Relaxed structures: CdO

Films of CdO with (001) faces were cut to different thicknesses. Each has the bulk's composition, and bare surfaces. The in-plane lattice was held at the bulk's, and all atoms relaxed.

The (001) surface of CdO (Fm-3m), 7.1 Å film, relaxed in PBEsol (GPAW):
6
Lattice="3.3138 0 0 0 3.3138 0 0 0 17.7029" pbc="T T F"
O 0 0 6.506
Cd 1.657 1.657 6.526
Cd 0 0 8.851
O 1.657 1.657 8.851
O 0 0 11.197
Cd 1.657 1.657 11.177

The (001) surface of CdO (Fm-3m), 11.8 Å film, relaxed in PBEsol (GPAW):
10
Lattice="3.3138 0 0 0 3.3138 0 0 0 22.4059" pbc="T T F"
O 0 0 6.511
Cd 1.657 1.657 6.533
Cd 0 0 8.854
O 1.657 1.657 8.862
O 0 0 11.203
Cd 1.657 1.657 11.203
O 1.657 1.657 13.544
Cd 0 0 13.552
O 0 0 15.895
Cd 1.657 1.657 15.873

The (001) surface of CdO (Fm-3m), 16.5 Å film, relaxed in PBEsol (GPAW):
14
Lattice="3.3138 0 0 0 3.3138 0 0 0 27.1088" pbc="T T F"
O 0 0 6.517
Cd 1.657 1.657 6.54
Cd 0 0 8.86
O 1.657 1.657 8.868
O 0 0 11.208
Cd 1.657 1.657 11.21
Cd 0 0 13.554
O 1.657 1.657 13.554
O 0 0 15.901
Cd 1.657 1.657 15.899
Cd 0 0 18.249
O 1.657 1.657 18.24
O 0 0 20.592
Cd 1.657 1.657 20.568

The (001) surface of CdO (Fm-3m), 21.2 Å film, relaxed in PBEsol (GPAW):
18
Lattice="3.3138 0 0 0 3.3138 0 0 0 31.8117" pbc="T T F"
O 0 0 6.523
Cd 1.657 1.657 6.546
Cd 0 0 8.866
O 1.657 1.657 8.875
O 0 0 11.214
Cd 1.657 1.657 11.215
Cd 0 0 13.56
O 1.657 1.657 13.561
O 0 0 15.906
Cd 1.657 1.657 15.906
Cd 0 0 18.252
O 1.657 1.657 18.251
O 0 0 20.598
Cd 1.657 1.657 20.596
Cd 0 0 22.946
O 1.657 1.657 22.937
O 0 0 25.289
Cd 1.657 1.657 25.265
